Relaxed structures from a DFT study of C on O's site in Sc2O3 (Ia-3)

They can include metastable forms and reference structures, such as a clean host or a free molecule. Learned potentials proposed many of the starting structures, and made any amorphous part.

A periodic cell (CO95Sc64, charge +1, atomic moments summing to 0.6 μB), relaxed in r2SCAN:
160
Lattice="-9.8336 -9.8336 0 -9.8336 0 -9.8336 0 -9.8336 -9.8336" pbc="T T T"
O -11.215 -11.116 -18.754
O -13.815 -13.35 -18.38
O -16.033 -15.69 -18.294
Sc -11.962 -9.845 -17.256
Sc -12.642 -14.744 -17.194
Sc -14.752 -12.286 -16.86
Sc -9.822 -7.388 -16.898
O -16.035 -13.804 -16.156
O -13.471 -10.769 -16.155
O -8.531 -8.912 -16.227
O -15.667 -18.285 -16.066
O -10.793 -11.232 -16.066
O -13.814 -16.141 -16.04
O -18.225 -16.006 -15.791
O -11.276 -8.568 -15.793
O -13.359 -13.458 -15.69
Sc -7.365 -7.673 -14.851
Sc -19.591 -14.742 -14.815
Sc -14.749 -14.745 -14.751
Sc -12.301 -11.936 -14.758
Sc -9.858 -9.831 -14.839
Sc -4.938 -9.839 -14.755
Sc -12.301 -16.855 -14.744
Sc -9.835 -14.731 -14.74
Sc -17.184 -12.643 -14.747
Sc -14.749 -9.842 -14.746
O -13.397 -18.384 -13.817
O -16.148 -16.025 -13.829
O -11.227 -13.447 -13.814
O -8.442 -11.007 -13.802
O -13.342 -8.562 -13.819
C -9.385 -7.877 -13.691
O -10.334 -6.801 -13.627
O -10.769 -16.135 -13.467
O -15.687 -13.356 -13.459
O -13.81 -11.231 -13.461
O -13.467 -15.694 -13.354
O -18.37 -13.844 -13.366
O -11.124 -10.751 -13.383
O -6.317 -8.863 -13.39
O -8.536 -13.756 -13.349
Sc -14.776 -17.204 -12.657
Sc -9.848 -12.258 -12.644
Sc -16.852 -14.76 -12.283
Sc -11.941 -14.743 -12.301
Sc -12.627 -9.843 -12.287
Sc -2.817 -9.838 -12.3
Sc -7.713 -9.834 -12.228
Sc -12.009 -4.843 -12.201
Sc -9.831 -17.209 -11.956
Sc -14.742 -12.298 -11.941
Sc -4.936 -12.269 -11.94
Sc -9.822 -7.376 -11.649
O -11.126 -18.728 -11.26
O -8.534 -15.69 -11.258
O -13.458 -13.819 -11.224
O -16.03 -10.777 -11.235
O -6.223 -10.754 -11.232
O -10.773 -13.342 -11.129
O -18.717 -11.24 -11.136
O -8.903 -11.223 -11.103
O -11.139 -8.925 -11.143
O -13.807 -8.444 -11.121
O -3.993 -8.444 -11.141
O -5.855 -6.317 -11.116
O -8.531 -5.81 -11.142
O -10.786 -3.493 -11.095
O -11.225 -16.033 -10.788
O -16.135 -13.468 -10.77
O -6.313 -13.449 -10.769
O -13.345 -11.13 -10.773
O -3.542 -11.114 -10.769
O -11.286 -6.158 -10.783
O -8.414 -8.562 -10.721
Sc -7.369 -16.865 -9.863
Sc -9.83 -14.755 -9.858
Sc -2.459 -7.721 -9.863
Sc -14.739 -14.749 -9.834
Sc -4.93 -14.748 -9.821
Sc -12.294 -12.651 -9.834
Sc -17.198 -11.945 -9.843
Sc -7.385 -11.943 -9.817
Sc -9.852 -9.871 -9.776
Sc -14.747 -9.845 -9.843
Sc -4.92 -9.817 -9.83
Sc -12.323 -7.74 -9.799
Sc -7.346 -6.995 -9.785
Sc -9.83 -4.871 -9.783
Sc -12.299 -2.777 -9.805
O -8.451 -13.455 -8.91
O -11.239 -11.135 -8.863
O -16.131 -8.543 -8.92
O -6.31 -8.54 -8.878
O -13.359 -6.196 -8.89
O -3.518 -6.212 -8.895
O -8.432 -3.625 -8.878
O -8.891 -16.147 -8.589
O -15.673 -11.24 -8.554
O -0.94 -8.434 -8.591
O -13.805 -13.368 -8.538
O -5.861 -11.222 -8.55
O -3.636 -8.895 -8.464
O -10.771 -8.434 -8.517
O -8.906 -6.302 -8.517
O -8.537 -0.943 -8.469
O -11.115 -13.831 -8.445
O -8.551 -10.789 -8.409
O -13.462 -8.903 -8.431
O -6.196 -5.846 -8.419
O -11.126 -3.953 -8.415
Sc -9.848 -12.304 -7.717
Sc -14.746 -7.375 -7.735
Sc -4.912 -7.384 -7.728
Sc -9.818 -2.441 -7.726
Sc -7.703 -14.735 -7.426
Sc -16.843 -9.838 -7.409
Sc -7.027 -9.831 -7.36
Sc -2.794 -4.926 -7.385
Sc -11.948 -9.834 -7.344
Sc -7.721 -4.91 -7.345
Sc -9.834 -7.372 -6.997
Sc -4.911 -2.464 -7.024
O -13.46 -10.785 -6.287
O -8.543 -8.893 -6.297
O -1.275 -5.865 -6.28
O -11.122 -5.849 -6.298
O -6.194 -3.979 -6.282
O -8.889 -13.359 -6.205
O -10.777 -11.245 -6.186
O -5.847 -8.44 -6.199
O -3.966 -6.33 -6.205
O -8.882 -3.5 -6.193
O -6.31 -11.119 -5.851
O -3.507 -3.644 -5.858
O -6.312 -1.29 -5.867
O -11.229 -8.553 -5.827
O -8.433 -6.194 -5.827
Sc -2.478 -7.093 -4.995
Sc -12.289 -11.97 -4.908
Sc -9.827 -9.847 -4.906
Sc -7.362 -7.724 -4.909
Sc -4.895 -4.913 -4.915
Sc -7.371 -2.779 -4.909
O -8.437 -11.139 -3.98
O -6.26 -6.2 -3.978
O -1.373 -3.748 -3.962
O -8.89 -8.448 -3.634
O -5.838 -3.521 -3.626
O -3.987 -1.399 -3.627
O -11.126 -10.827 -3.514
O -6.193 -8.886 -3.516
O -3.495 -5.901 -3.543
Sc -9.816 -12.315 -2.805
Sc -4.89 -7.385 -2.81
Sc -7.716 -9.841 -2.466
Sc -7.014 -4.906 -2.465
O -3.647 -3.953 -1.394
O -5.831 -6.294 -1.303
O -8.434 -8.549 -0.958
Sc -9.826 -9.829 -0.024

A periodic cell (CO95Sc64, charge +3, atomic moments summing to 0.7 μB), relaxed in r2SCAN:
160
Lattice="-9.8336 -9.8336 0 -9.8336 0 -9.8336 0 -9.8336 -9.8336" pbc="T T T"
O -11.248 -11.125 -18.707
O -13.828 -13.368 -18.386
O -16.04 -15.688 -18.28
Sc -12.654 -14.747 -17.213
Sc -11.986 -9.826 -17.237
Sc -14.784 -12.29 -16.883
Sc -9.853 -7.355 -16.855
O -13.488 -10.781 -16.153
O -15.634 -18.282 -16.078
O -16.045 -13.804 -16.145
O -13.844 -16.123 -16.049
O -10.81 -11.259 -15.998
O -8.512 -8.858 -15.996
O -18.27 -16.023 -15.701
O -13.358 -13.457 -15.699
O -11.217 -8.582 -15.693
Sc -17.013 -17.444 -14.928
Sc -9.826 -9.915 -14.899
Sc -12.328 -16.865 -14.758
Sc -9.861 -14.753 -14.765
Sc -17.227 -12.627 -14.754
Sc -12.371 -11.994 -14.8
Sc -14.754 -14.722 -14.742
O -13.443 -18.379 -13.815
O -16.14 -15.99 -13.821
O -11.224 -13.376 -13.783
O -8.469 -11.124 -13.82
O -13.388 -8.562 -13.824
O -10.806 -16.124 -13.474
O -15.699 -13.328 -13.458
O -13.794 -11.251 -13.466
O -10.683 -6.348 -13.481
O -13.484 -15.69 -13.353
O -18.392 -13.802 -13.362
O -8.547 -13.837 -13.358
O -6.434 -8.821 -13.41
O -11.035 -10.607 -13.148
Sc -14.786 -17.19 -12.633
Sc -9.771 -12.396 -12.59
C -10.332 -9.49 -12.631
Sc -11.964 -14.751 -12.285
Sc -16.864 -14.707 -12.293
Sc -12.878 -9.854 -12.284
Sc -2.832 -9.83 -12.296
Sc -11.953 -4.902 -12.31
Sc -7.741 -9.939 -12.239
Sc -9.855 -17.205 -11.952
Sc -4.915 -12.313 -11.952
Sc -14.785 -12.313 -11.914
Sc -9.831 -7.225 -11.893
O -11.02 -9.061 -11.474
O -11.149 -18.725 -11.229
O -8.556 -15.691 -11.226
O -13.477 -13.807 -11.221
O -16.054 -10.758 -11.221
O -6.214 -10.79 -11.243
O -8.551 -5.812 -11.225
O -10.779 -13.375 -11.11
O -8.871 -11.302 -11.063
O -18.752 -11.226 -11.111
O -13.785 -8.433 -11.114
O -4.014 -8.437 -11.132
O -5.877 -6.287 -11.128
O -10.788 -3.542 -11.12
O -8.453 -8.518 -10.874
O -11.247 -16.038 -10.779
O -6.307 -13.48 -10.776
O -16.164 -13.447 -10.762
O -3.536 -11.125 -10.78
O -11.218 -6.271 -10.792
O -13.405 -11.122 -10.749
Sc -7.397 -16.865 -9.841
Sc -9.85 -14.773 -9.824
Sc -4.933 -14.748 -9.848
Sc -12.303 -12.649 -9.828
Sc -7.351 -11.994 -9.802
Sc -17.239 -11.931 -9.836
Sc -9.76 -9.882 -9.759
Sc -14.798 -9.842 -9.801
Sc -4.928 -9.83 -9.84
Sc -0.028 -9.821 -9.836
Sc -12.354 -7.696 -9.781
Sc -2.48 -7.718 -9.845
Sc -7.369 -7.016 -9.838
Sc -9.837 -4.887 -9.808
Sc -4.927 -4.914 -9.824
Sc -12.31 -2.805 -9.836
O -8.453 -13.475 -8.891
O -11.216 -11.114 -8.924
O -16.17 -8.55 -8.881
O -6.341 -8.545 -8.911
O -13.345 -6.208 -8.907
O -3.543 -6.203 -8.897
O -8.462 -3.618 -8.889
O -10.782 -8.446 -8.631
O -8.91 -6.314 -8.559
O -8.901 -16.156 -8.538
O -13.822 -13.353 -8.543
O -15.718 -11.223 -8.535
O -5.863 -11.221 -8.549
O -0.96 -8.432 -8.537
O -11.139 -13.814 -8.435
O -8.545 -10.784 -8.423
O -13.477 -8.887 -8.445
O -3.654 -8.894 -8.449
O -6.222 -5.856 -8.443
O -11.136 -3.982 -8.442
O -8.577 -0.916 -8.4
Sc -14.752 -7.357 -7.753
Sc -9.857 -12.313 -7.72
Sc -4.932 -7.367 -7.729
Sc -9.849 -2.473 -7.729
Sc -7.725 -14.735 -7.392
Sc -16.868 -9.86 -7.381
Sc -11.964 -9.846 -7.38
Sc -7.035 -9.818 -7.372
Sc -7.738 -4.924 -7.37
Sc -2.822 -4.925 -7.375
Sc -9.853 -7.37 -7.039
Sc -4.929 -2.476 -7.025
O -13.491 -10.768 -6.308
O -8.571 -8.886 -6.327
O -11.148 -5.853 -6.315
O -1.294 -5.872 -6.307
O -6.216 -3.989 -6.309
O -8.902 -13.35 -6.211
O -10.801 -11.231 -6.218
O -5.877 -8.435 -6.211
O -3.971 -6.332 -6.202
O -8.911 -3.52 -6.205
O -6.33 -11.115 -5.865
O -11.26 -8.543 -5.89
O -8.473 -6.202 -5.858
O -3.535 -3.634 -5.859
O -6.337 -1.295 -5.855
Sc -4.96 -9.824 -4.953
Sc -9.831 -14.723 -4.935
Sc -12.308 -11.944 -4.922
Sc -9.855 -9.833 -4.926
Sc -7.406 -7.723 -4.918
Sc -2.455 -7.051 -4.922
Sc -4.915 -4.925 -4.925
Sc -7.375 -2.83 -4.926
Sc -4.941 -0.04 -4.909
O -8.466 -11.116 -3.979
O -6.31 -6.213 -3.986
O -1.411 -3.642 -3.981
O -8.919 -8.436 -3.638
O -5.863 -3.538 -3.632
O -4.009 -1.393 -3.634
O -11.149 -10.772 -3.533
O -6.216 -8.901 -3.526
O -3.601 -5.878 -3.537
Sc -9.852 -12.282 -2.807
Sc -4.94 -7.359 -2.832
Sc -7.749 -9.827 -2.461
Sc -7.024 -4.941 -2.46
O -3.628 -3.995 -1.405
O -5.856 -6.329 -1.293
O -8.466 -8.544 -0.94

A periodic cell (CO47Sc32, charge +4), relaxed in r2SCAN:
80
Lattice="0 0 -9.8336 0 9.8336 0 9.8336 0 0" pbc="T T T"
Sc 2.517 2.794 -9.822
Sc 9.82 4.932 -9.798
Sc 7.369 7.035 -9.813
Sc 2.513 7.708 -9.829
Sc 0.016 9.771 -9.829
Sc 4.953 9.805 -9.823
O 3.539 1.272 -8.907
O 6.335 3.609 -8.92
O 1.41 6.22 -8.944
O 8.459 8.535 -8.895
O 8.921 1.383 -8.568
O 5.86 6.289 -8.557
O 6.23 0.918 -8.456
O 3.671 3.973 -8.479
O 3.993 8.427 -8.54
O 1.026 3.56 -8.36
O 8.562 5.85 -8.414
O 1.298 8.897 -8.425
Sc 4.95 2.444 -7.777
Sc 0.008 7.375 -7.772
Sc 2.229 5.057 -7.544
Sc 7.022 4.91 -7.403
Sc 2.825 9.81 -7.389
Sc 7.698 9.791 -7.408
Sc 9.769 2.387 -7.074
Sc 4.938 7.359 -7.038
O 8.546 3.948 -6.28
O 3.653 5.844 -6.292
O 1.001 6.256 -6.272
O 6.218 8.873 -6.305
O 1.335 1.004 -6.227
O 4.073 1.352 -6.241
O 5.832 3.514 -6.233
O 8.912 8.356 -6.209
O 8.44 1.228 -5.873
O 6.345 6.19 -5.867
O 3.523 8.531 -5.863
O 1.001 3.366 -5.1
Sc 2.72 2.05 -4.982
Sc 7.247 2.729 -5.031
Sc 9.677 5.215 -5.045
Sc 9.798 9.693 -5.037
Sc 4.962 4.943 -4.908
Sc 2.495 7.031 -4.904
Sc 7.325 7.718 -4.9
Sc 4.938 9.76 -4.921
C 0.424 2.751 -4.12
O 6.274 1.254 -3.99
O 3.573 3.627 -4.037
O 1.398 8.637 -3.956
O 8.375 6.199 -3.912
O 9.149 3.325 -3.705
O 1.228 5.88 -3.571
O 3.966 6.293 -3.623
O 5.855 8.418 -3.623
O 8.569 8.908 -3.555
O 3.545 0.947 -3.544
O 6.329 3.919 -3.549
Sc 4.952 2.459 -2.796
Sc 0.001 7.395 -2.756
Sc 2.78 4.916 -2.466
Sc 7.032 9.812 -2.461
Sc 7.678 4.963 -2.379
Sc 2.222 9.707 -2.375
Sc 4.939 7.343 -2.111
Sc 9.831 2.432 -1.846
O 8.565 0.907 -1.379
O 6.218 5.842 -1.4
O 3.676 8.856 -1.387
O 5.862 1.373 -1.298
O 3.968 3.519 -1.322
O 1.285 3.965 -1.31
O 8.902 6.303 -1.25
O 0.982 8.406 -1.263
O 1.431 1.252 -1.029
O 8.448 3.62 -0.955
O 3.534 6.181 -0.953
O 6.328 8.529 -0.947
Sc 7.345 2.079 -0.006
Sc 4.938 4.899 -0.027

A periodic cell (CO47Sc32, charge +3, atomic moments summing to 0.7 μB), relaxed in r2SCAN:
80
Lattice="0 0 -9.8336 0 9.8336 0 9.8336 0 0" pbc="T T T"
Sc 7.335 2.096 -9.806
Sc 0.001 4.924 -9.824
Sc 2.483 7.685 -9.806
Sc 0.029 9.798 -9.806
O 3.507 1.283 -8.927
O 6.302 3.621 -8.9
O 1.383 6.198 -8.903
O 8.438 8.514 -8.945
O 0.933 3.495 -8.571
O 5.858 6.309 -8.561
O 3.987 8.442 -8.553
O 6.173 0.92 -8.466
O 3.62 3.979 -8.472
O 8.835 1.333 -8.364
O 8.549 5.851 -8.439
O 1.29 8.885 -8.422
Sc 4.891 2.464 -7.765
Sc 0.01 7.357 -7.759
Sc 7.634 9.684 -7.537
Sc 2.149 4.948 -7.417
Sc 7.025 4.922 -7.395
Sc 2.819 9.83 -7.39
Sc 0.066 2.5 -7.032
Sc 4.914 7.375 -7.042
O 1.316 0.929 -6.264
O 8.525 3.933 -6.304
O 3.628 5.874 -6.313
O 8.849 8.498 -6.254
O 6.191 8.902 -6.295
O 3.992 1.406 -6.229
O 5.8 3.543 -6.232
O 0.94 6.382 -6.212
O 1.441 3.702 -5.923
O 6.318 6.209 -5.868
O 3.517 8.552 -5.866
O 8.886 1.568 -5.149
Sc 2.533 2.193 -5.028
Sc 7.205 2.874 -4.953
Sc 0.033 5.01 -5.005
Sc 0.089 9.603 -4.993
Sc 4.902 4.963 -4.928
Sc 2.498 7.037 -4.912
Sc 7.343 7.711 -4.899
Sc 4.882 9.822 -4.919
C 9.708 2.107 -4.163
O 6.27 1.296 -4.034
O 3.544 3.658 -3.992
O 8.441 6.135 -3.973
O 1.446 8.587 -3.918
O 9.13 3.326 -3.725
O 3.472 0.999 -3.551
O 1.286 5.869 -3.553
O 3.985 6.323 -3.633
O 5.857 8.459 -3.629
O 6.259 3.968 -3.543
O 8.581 8.849 -3.543
Sc 4.885 2.455 -2.812
Sc 0.004 7.344 -2.767
Sc 2.798 4.926 -2.463
Sc 7.05 9.832 -2.468
Sc 7.695 4.954 -2.416
Sc 2.202 9.73 -2.366
Sc 4.939 7.36 -2.119
Sc 9.804 2.446 -1.911
O 1.284 3.981 -1.383
O 6.214 5.84 -1.413
O 3.654 8.86 -1.392
O 8.54 0.914 -1.292
O 5.861 1.386 -1.318
O 3.981 3.527 -1.309
O 8.887 6.292 -1.285
O 0.952 8.41 -1.244
O 1.402 1.264 -1.031
O 8.418 3.619 -0.961
O 6.321 8.542 -0.956
O 3.536 6.199 -0.948
Sc 2.485 2.812 -0.026
Sc 4.911 4.913 -0.008
Sc 7.359 7.004 -0.02
Sc 4.917 9.828 -0.02

A periodic cell (CO47Sc32, charge +4), relaxed in HSE06:
80
Lattice="0 0 -9.8336 0 9.8336 0 9.8336 0 0" pbc="T T T"
Sc 4.91 0.008 -9.778
Sc 7.311 2.196 -9.752
Sc 0.023 4.949 -9.774
Sc 4.928 4.948 -9.827
Sc 7.395 7.038 -9.829
Sc 2.5 7.697 -9.807
Sc 0.118 9.804 -9.723
O 3.512 1.297 -8.908
O 6.329 3.655 -8.892
O 1.401 6.231 -8.879
O 8.491 8.571 -8.905
O 8.9 1.407 -8.637
O 0.967 3.531 -8.547
O 3.645 3.99 -8.454
O 5.88 6.32 -8.548
O 3.975 8.461 -8.542
O 6.209 0.977 -8.44
O 8.556 5.874 -8.431
O 1.303 8.926 -8.39
Sc 4.935 2.509 -7.745
Sc 0.008 7.345 -7.723
Sc 2.848 0.003 -7.384
Sc 7.703 0.011 -7.41
Sc 2.142 4.945 -7.382
Sc 7.044 4.931 -7.374
Sc 4.909 7.367 -7.059
Sc 0.013 2.508 -7.034
O 4.05 1.398 -6.261
O 8.557 3.973 -6.301
O 3.651 5.872 -6.302
O 6.197 8.894 -6.328
O 1.356 1.001 -6.197
O 5.877 3.541 -6.21
O 0.964 6.335 -6.204
O 8.868 8.418 -6.183
O 8.492 1.258 -5.881
O 1.41 3.658 -5.87
O 6.329 6.217 -5.876
O 3.522 8.562 -5.868
Sc 2.685 2.246 -5.104
Sc 0.08 9.738 -5.144
Sc 0.025 4.952 -4.954
Sc 7.304 7.662 -4.998
Sc 4.902 9.821 -4.973
Sc 7.386 2.796 -4.933
Sc 4.958 4.949 -4.921
Sc 2.495 7.035 -4.933
O 6.217 1.292 -3.982
O 3.585 3.682 -3.995
O 1.359 8.589 -3.962
O 8.485 6.318 -3.939
O 5.882 8.435 -3.652
O 3.438 1.033 -3.597
O 9.001 3.521 -3.645
O 4.004 6.332 -3.626
O 6.264 3.977 -3.541
O 1.333 5.857 -3.53
O 8.611 9.148 -3.331
C 9.211 0.377 -2.857
Sc 4.908 2.531 -2.82
Sc 0.125 7.247 -2.742
Sc 2.865 4.95 -2.46
Sc 7.729 4.955 -2.466
Sc 2.191 9.752 -2.4
Sc 6.703 9.828 -2.442
Sc 0.057 2.696 -2.05
Sc 4.934 7.329 -2.094
O 8.644 0.813 -1.768
O 1.325 4.063 -1.367
O 6.239 5.861 -1.388
O 3.665 8.905 -1.399
O 5.891 1.425 -1.271
O 3.997 3.556 -1.299
O 8.924 6.279 -1.274
O 0.974 8.441 -1.248
O 1.372 1.337 -1.098
O 8.481 3.573 -0.958
O 3.556 6.228 -0.937
O 6.281 8.552 -0.922
Sc 2.495 2.833 -0.005

A periodic cell (CO47Sc32, charge +3, net moment 1 μB), relaxed in HSE06:
80
Lattice="0 0 -9.8336 0 9.8336 0 9.8336 0 0" pbc="T T T"
Sc 4.902 0.014 -9.812
Sc 7.328 2.174 -9.779
Sc 0.026 4.948 -9.795
Sc 2.502 7.701 -9.808
Sc 0.09 9.809 -9.765
O 3.519 1.303 -8.9
O 6.336 3.646 -8.902
O 1.401 6.227 -8.88
O 8.48 8.565 -8.9
O 8.902 1.406 -8.627
O 5.879 6.318 -8.551
O 6.211 0.97 -8.457
O 0.964 3.535 -8.548
O 3.649 3.992 -8.455
O 3.985 8.471 -8.542
O 8.558 5.873 -8.44
O 1.3 8.929 -8.396
Sc 4.941 2.501 -7.753
Sc 0.01 7.36 -7.725
Sc 2.836 0.002 -7.385
Sc 7.705 0.012 -7.413
Sc 2.139 4.946 -7.385
Sc 7.045 4.931 -7.379
Sc 4.915 7.377 -7.055
Sc 0.008 2.503 -7.034
O 4.047 1.4 -6.257
O 8.557 3.978 -6.302
O 3.654 5.874 -6.308
O 6.197 8.904 -6.319
O 1.339 1.001 -6.175
O 5.878 3.545 -6.214
O 0.96 6.333 -6.21
O 8.87 8.432 -6.178
O 8.467 1.274 -5.902
O 1.409 3.66 -5.871
O 6.334 6.227 -5.875
O 3.528 8.562 -5.873
Sc 2.675 2.239 -5.1
Sc 0.028 9.774 -5.078
Sc 7.32 7.684 -4.98
Sc 4.897 9.818 -4.954
Sc 7.388 2.797 -4.927
Sc 0.023 4.957 -4.947
Sc 4.959 4.955 -4.921
Sc 2.485 7.038 -4.931
O 6.217 1.295 -3.987
O 3.581 3.684 -4
O 8.474 6.301 -3.951
O 1.38 8.568 -3.987
O 3.42 1.033 -3.59
O 8.989 3.535 -3.643
O 4.003 6.336 -3.628
O 5.894 8.448 -3.643
O 6.256 3.976 -3.539
O 1.323 5.866 -3.533
O 8.654 9.091 -3.326
C 9.355 0.365 -2.807
Sc 4.901 2.516 -2.821
Sc 0.093 7.296 -2.757
Sc 6.809 0.008 -2.457
Sc 2.85 4.952 -2.463
Sc 7.731 4.956 -2.47
Sc 2.11 9.755 -2.407
Sc 0.017 2.636 -2.062
Sc 4.928 7.355 -2.098
O 8.669 0.794 -1.659
O 1.312 4.036 -1.387
O 6.234 5.868 -1.394
O 3.644 8.909 -1.405
O 5.897 1.42 -1.29
O 3.994 3.553 -1.303
O 8.915 6.284 -1.282
O 0.992 8.389 -1.223
O 1.391 1.338 -1.042
O 8.474 3.581 -0.961
O 3.557 6.223 -0.939
O 6.286 8.561 -0.934
Sc 2.485 2.83 -0.011
Sc 4.931 4.944 -0.003
Sc 7.392 7.04 -0.003

A periodic cell (CO47Sc32, charge +2, net moment 2 μB), relaxed in HSE06:
80
Lattice="0 0 -9.8336 0 9.8336 0 9.8336 0 0" pbc="T T T"
Sc 7.329 2.096 -9.822
Sc 2.493 2.829 -9.822
Sc 4.905 4.927 -9.821
Sc 0.007 4.971 -9.805
Sc 7.358 7.051 -9.804
Sc 2.463 7.711 -9.81
Sc 4.917 9.832 -9.828
Sc 9.816 9.79 -9.809
O 3.521 1.295 -8.903
O 6.305 3.63 -8.897
O 1.382 6.22 -8.885
O 8.443 8.539 -8.888
O 8.895 1.397 -8.565
O 0.929 3.53 -8.563
O 6.196 0.94 -8.458
O 3.629 3.982 -8.453
O 5.856 6.305 -8.537
O 3.972 8.447 -8.544
O 8.544 5.861 -8.426
O 1.282 8.895 -8.433
Sc 4.914 2.459 -7.756
Sc 9.829 7.381 -7.731
Sc 2.137 4.939 -7.4
Sc 7.029 4.922 -7.377
Sc 2.806 9.83 -7.383
Sc 7.686 9.818 -7.398
Sc 0 2.455 -7.038
Sc 4.912 7.377 -7.028
O 1.299 0.947 -6.282
O 8.539 3.963 -6.254
O 3.634 5.867 -6.29
O 6.191 8.885 -6.292
O 3.999 1.391 -6.233
O 5.839 3.521 -6.223
O 0.956 6.341 -6.207
O 8.859 8.412 -6.216
O 8.392 1.251 -5.926
O 1.43 3.676 -5.922
O 6.312 6.201 -5.862
O 3.516 8.55 -5.863
Sc 2.551 2.191 -5.029
Sc 7.281 2.736 -5.024
Sc 0.065 4.995 -5.004
Sc 9.774 9.757 -5.012
Sc 4.939 4.945 -4.915
Sc 2.485 7.054 -4.909
Sc 7.344 7.701 -4.911
Sc 4.89 9.811 -4.917
O 6.253 1.271 -3.989
O 3.584 3.653 -3.992
O 8.453 6.106 -3.956
O 1.377 8.644 -3.958
C 0.34 2.053 -3.933
O 9.313 3.069 -3.799
O 3.494 0.992 -3.554
O 3.984 6.315 -3.62
O 5.843 8.44 -3.621
O 6.342 3.929 -3.548
O 1.297 5.885 -3.545
O 8.53 8.858 -3.546
Sc 4.915 2.46 -2.812
Sc 9.83 7.379 -2.798
Sc 2.814 4.926 -2.458
Sc 7.018 9.825 -2.46
Sc 7.642 5.016 -2.377
Sc 2.169 9.762 -2.389
Sc 4.908 7.383 -2.102
Sc 9.826 2.468 -1.784
O 6.187 5.878 -1.383
O 3.627 8.888 -1.389
O 8.525 0.923 -1.346
O 5.84 1.381 -1.302
O 3.985 3.543 -1.3
O 1.294 4.01 -1.345
O 8.867 6.345 -1.27
O 0.954 8.421 -1.275
O 1.411 1.271 -0.981
O 8.403 3.665 -0.983
O 3.524 6.212 -0.938
O 6.297 8.547 -0.938

A periodic cell (CO47Sc32, charge +1, net moment 1 μB), relaxed in HSE06:
80
Lattice="0 0 -9.8336 0 9.8336 0 9.8336 0 0" pbc="T T T"
Sc 7.336 2.1 -9.827
Sc 2.479 2.834 -9.816
Sc 4.905 4.925 -9.821
Sc 0 4.96 -9.812
Sc 7.357 7.052 -9.805
Sc 2.451 7.721 -9.828
Sc 9.815 9.805 -9.803
O 3.532 1.301 -8.904
O 6.301 3.631 -8.888
O 1.377 6.22 -8.891
O 8.439 8.538 -8.887
O 8.885 1.402 -8.558
O 0.922 3.539 -8.557
O 3.976 8.439 -8.558
O 6.193 0.938 -8.463
O 5.856 6.304 -8.537
O 3.629 3.985 -8.45
O 8.539 5.863 -8.426
O 1.286 8.876 -8.447
Sc 4.915 2.453 -7.74
Sc 9.827 7.382 -7.721
Sc 2.13 4.945 -7.401
Sc 7.029 4.918 -7.37
Sc 2.815 9.832 -7.396
Sc 7.689 9.819 -7.394
Sc 0.004 2.451 -7.029
Sc 4.912 7.378 -7.028
O 1.303 0.927 -6.378
O 8.544 3.974 -6.257
O 3.635 5.867 -6.291
O 6.189 8.884 -6.295
O 3.993 1.38 -6.232
O 5.857 3.514 -6.211
O 0.95 6.327 -6.198
O 8.863 8.427 -6.217
O 8.38 1.26 -5.936
O 1.44 3.678 -5.938
O 6.311 6.202 -5.86
O 3.517 8.544 -5.868
Sc 2.472 2.171 -5.014
Sc 7.33 2.744 -4.994
Sc 0.071 4.945 -4.97
Sc 9.804 9.832 -4.994
Sc 4.936 4.933 -4.917
Sc 2.477 7.054 -4.908
Sc 7.361 7.709 -4.917
Sc 4.884 9.821 -4.919
O 6.263 1.273 -3.99
O 3.574 3.649 -3.994
O 8.459 6.1 -3.959
O 1.381 8.648 -3.968
C 0.446 1.955 -3.863
O 9.351 3.041 -3.793
O 3.511 0.981 -3.553
O 3.985 6.312 -3.623
O 5.842 8.441 -3.624
O 6.336 3.933 -3.542
O 1.302 5.889 -3.536
O 8.524 8.854 -3.546
Sc 4.908 2.456 -2.825
Sc 9.829 7.389 -2.808
Sc 2.813 4.918 -2.457
Sc 7.021 9.827 -2.461
Sc 7.648 5.006 -2.372
Sc 2.119 9.825 -2.401
Sc 4.896 7.394 -2.106
Sc 0.002 2.454 -1.836
O 6.184 5.882 -1.384
O 3.606 8.905 -1.401
O 8.51 0.911 -1.331
O 5.835 1.384 -1.308
O 3.988 3.541 -1.301
O 1.304 4.023 -1.334
O 8.866 6.353 -1.272
O 0.937 8.437 -1.288
O 8.38 3.68 -0.979
O 1.409 1.272 -0.917
O 3.524 6.215 -0.94
O 6.288 8.547 -0.94
Sc 4.908 0.006 -0.007
